Relaxed structures: SnSi7C8

One point defect at a time was put into SnSi7C8: C interstitial; H interstitial. The perfect cell has 32 atoms. Its lattice was held, and the atoms relaxed.

SnSi7C8 (Pm), relaxed in PBE (GPAW):
{"group": "Pm", "cell": {"a": 5.479, "b": 3.159, "c": 10.363, "beta": 90.03}, "sites": [["C", "1a", 0.3337, 0, 0.2502], ["C", "1a", 0.6679, 0, 0.7504], ["C", "1a", 0.9724, 0, 0.0161], ["C", "1a", 0.9981, 0, 0.4959], ["C", "1b", 0.1664, 0.5, 0.7299], ["C", "1b", 0.5024, 0.5, 0.4989], ["C", "1b", 0.5251, 0.5, 0.007], ["C", "1b", 0.8326, 0.5, 0.2549], ["Si", "1a", 0.3342, 0, 0.4371], ["Si", "1a", 0.6689, 0, 0.9416], ["Si", "1a", 0.9955, 0, 0.1951], ["Si", "1a", 0.9974, 0, 0.6787], ["Si", "1b", 0.5034, 0.5, 0.6839], ["Si", "1b", 0.5044, 0.5, 0.191], ["Si", "1b", 0.8326, 0.5, 0.4369], ["Sn", "1b", 0.1651, 0.5, 0.9364]]}

A neutral C interstitial in SnSi7C8 (Pm), 32-atom cell, spin-polarized, relaxed in PBE (GPAW):
33
Lattice="0 -6.3176 0 5.4792 -3.1588 0.0013 0.0024 3.1588 10.3628" pbc="T T T"
C 0.143 -6.306 0.134
C 2.617 -4.719 0.122
C 2.676 -7.753 0.228
C 0.137 -3.12 0.225
Si 2.723 -4.753 1.998
Si 0.022 -0.005 1.996
Si 0.011 -3.15 2.06
Si 2.746 -1.524 2.062
C 3.644 -3.169 2.54
C 0.916 -4.743 2.639
C 0.919 -1.574 2.634
C 3.667 -6.287 2.673
Si 3.62 -3.22 4.425
Si 0.891 -4.776 4.518
Si 0.897 -1.613 4.496
Si 3.643 -6.345 4.562
C 5.413 -3.201 5.017
C 2.737 -1.67 5.05
C 0.007 -3.188 5.144
C 2.698 -4.778 5.193
Si 5.361 -3.218 6.856
Si 2.747 -1.736 6.913
Si 0.012 -3.182 7.025
Si 2.762 -4.663 7.114
C 1.643 -0.321 7.265
C 4.555 -1.62 7.514
C 4.575 -4.756 7.557
C 1.812 -3.155 7.783
C 2.095 0.406 8.33
Sn 4.593 -4.698 9.706
Sn 4.57 -1.57 9.669
Si 1.829 -3.117 9.788
Si 1.885 0.126 10.081

A neutral H interstitial in SnSi7C8 (Pm), 32-atom cell, relaxed in PBE (GPAW):
33
Lattice="0 -6.3176 0 5.4792 -3.1588 0.0013 0.0024 3.1588 10.3628" pbc="T T T"
C 2.568 -4.763 0.051
C 2.531 -1.557 0.068
C 0.087 -0.046 0.124
C 0.196 -3.266 0.197
H 0.477 -4.309 0.435
Si 2.671 -4.737 1.963
Si 5.453 -3.159 2.003
Si 2.673 -1.568 1.966
Si 5.466 -6.283 2.095
C 3.611 -6.308 2.575
C 0.869 -4.734 2.617
C 3.604 -3.154 2.562
C 0.882 -1.556 2.631
Si 3.606 -6.321 4.515
Si 0.873 -4.749 4.501
Si 3.606 -3.161 4.501
Si 0.878 -1.578 4.518
C 5.451 -6.328 5.1
C 2.68 -4.741 5.121
C 5.445 -3.163 5.097
C 2.688 -1.585 5.139
Si 5.46 -6.342 6.984
Si 2.666 -4.745 7.019
Si 5.458 -3.171 6.977
Si 2.68 -1.595 7.047
C 4.523 -4.753 7.47
C 4.532 -1.607 7.529
C 1.776 -3.172 7.74
C 1.78 -0.009 7.73
Sn 4.413 -4.848 9.557
Si 1.762 -3.166 9.714
Sn 4.524 -1.667 9.656
Si 1.866 0.007 9.688
